Computed properties of Ag4Hg2Ge2TeS3Se4 (P1)

Ag4Hg2Ge2TeS3Se4 was modelled from Ag2HgGeS2Se2 (C2) by replacing 25% of the S by Te in an ordered pattern.

Method
VASP relaxed the cell in PBEsol, with PBE PAW potentials (S, Ge_d, Se, Ag, Te, Hg), a 500 eV cutoff, Gaussian smearing of 0.02 eV. A copy was also relaxed with the machine-learned potential PET-OMat-S+D3(BJ).

Computing times, on virtual CPUs of a shared Intel Xeon server
Method | k-points | One run
PBEsol (VASP) | 4×4×3 | 3.8 min on 4 CPUs
r2SCAN (VASP) | 4×4×3 | 3.7 min on 8 CPUs
CAM-B3LYP (VASP) | 2×2×2 | 7.7 min on 8 CPUs
HSE06 (VASP) | 2×2×2 | 7.1 min on 8 CPUs
PET-OMat-S+D3(BJ) | n/a | under 1 s on 1 CPU
One run is the wall time to compute the 16-atom cell from scratch, at fixed geometry with those k-points, plus any analysis of its bands, orbitals and charges, which differs between methods.

The formation energy's elemental references include the S8 molecule.

Structure
The crystal is triclinic (P1). Its primitive cell in fractional coordinates:
a, b, c = 7.191, 7.176, 8.225 Å; α, β, γ = 89.64°, 89.71°, 70.74°
Te 0.6185 0.6483 0.7355
S 0.0846 0.1397 0.2495
S 0.147 0.6254 0.9944
S 0.6307 0.1376 0.4823
Ge 0.2413 0.7444 0.7657
Ge 0.7492 0.2459 0.2611
Se 0.6413 0.5992 0.2371
Se 0.1398 0.0971 0.7487
Se 0.613 0.1193 0.037
Se 0.128 0.607 0.5332
Ag 0.2247 0.2614 0.0067
Ag 0.7605 0.7781 0.4623
Ag 0.7893 0.7459 0.9964
Ag 0.2675 0.2191 0.4807
Hg 0.7487 0.242 0.769
Hg 0.2473 0.7583 0.2716

Properties
Property | PBEsol | PET-OMat-S+D3(BJ)
Formation energy (eV/atom) | −0.167 | −0.172
Volume per atom (Å³) | 25.04 | 25.30
Bulk modulus (GPa) | n/a | 45

Stability
At 0 K, PET-OMat-S+D3(BJ) finds no imaginary vibration at the zone centre. Its PBEsol energy of mixing from Ag2HgGeS2Se2 and Ag2HgGeTe2Se2 in the C2 structure is +10 meV/atom.